Relaxed structures: Ti3CrAl2C2

One point defect at a time was put into Ti3CrAl2C2: Al vacancy (next to 6 Al, 3 Cr and 3 Ti); Ti vacancy (site 1 of 3). The perfect cell has 32 atoms. Its lattice was held, and the atoms relaxed.

Ti3CrAl2C2 (P3m1), relaxed in PBEsol:
{"group": "P3m1", "cell": {"a": 2.979, "c": 13.34}, "sites": [["Al", "1a", 0, 0, 0.6847], ["Al", "1b", "1/3", "2/3", 0.1699], ["C", "1c", "2/3", "1/3", 0.427], ["C", "1c", "2/3", "1/3", 0.912], ["Cr", "1b", "1/3", "2/3", 0.8377], ["Ti", "1a", 0, 0, 0.3409], ["Ti", "1a", 0, 0, 0.9992], ["Ti", "1b", "1/3", "2/3", 0.5143]]}

A neutral Al vacancy (next to 6 Al, 3 Cr and 3 Ti) in Ti3CrAl2C2 (P3m1), 32-atom cell, spin-polarized, relaxed in PBEsol:
{"group": "P3m1", "cell": {"a": 5.959, "c": 13.34}, "sites": [["Al", "1c", "2/3", "1/3", 0.17], ["Al", "3d", 0.002, 0.501, 0.685], ["Al", "3d", 0.1661, 0.3322, 0.17], ["C", "1b", "1/3", "2/3", 0.4284], ["C", "1b", "1/3", "2/3", 0.9117], ["C", "3d", 0.3329, 0.1665, 0.4287], ["C", "3d", 0.333, 0.1665, 0.9093], ["Cr", "1c", "2/3", "1/3", 0.8357], ["Cr", "3d", 0.1704, 0.3408, 0.8384], ["Ti", "1a", 0, 0, 0.342], ["Ti", "1a", 0, 0, 0.9963], ["Ti", "1c", "2/3", "1/3", 0.5149], ["Ti", "3d", 0.1679, 0.3358, 0.5152], ["Ti", "3d", 0.5003, 0.0005, 0.3414], ["Ti", "3d", 0.5008, 0.0016, 0.9982]]}

A neutral Ti vacancy (site 1 of 3) in Ti3CrAl2C2 (P3m1), 32-atom cell, spin-polarized, relaxed in PBEsol:
{"group": "P3m1", "cell": {"a": 5.959, "c": 13.34}, "sites": [["Al", "1a", 0, 0, 0.6853], ["Al", "1c", "2/3", "1/3", 0.1684], ["Al", "3d", 0.0016, 0.5008, 0.6855], ["Al", "3d", 0.1659, 0.3318, 0.1684], ["C", "1b", "1/3", "2/3", 0.4275], ["C", "1b", "1/3", "2/3", 0.9122], ["C", "3d", 0.3338, 0.1669, 0.4274], ["C", "3d", 0.3354, 0.1677, 0.9107], ["Cr", "1c", "2/3", "1/3", 0.8337], ["Cr", "3d", 0.1626, 0.3252, 0.8412], ["Ti", "1a", 0, 0, 0.3415], ["Ti", "1c", "2/3", "1/3", 0.5153], ["Ti", "3d", 0, 0.5, 0.3412], ["Ti", "3d", 0.1669, 0.3338, 0.5145], ["Ti", "3d", 0.5006, 0.0013, 0.9975]]}
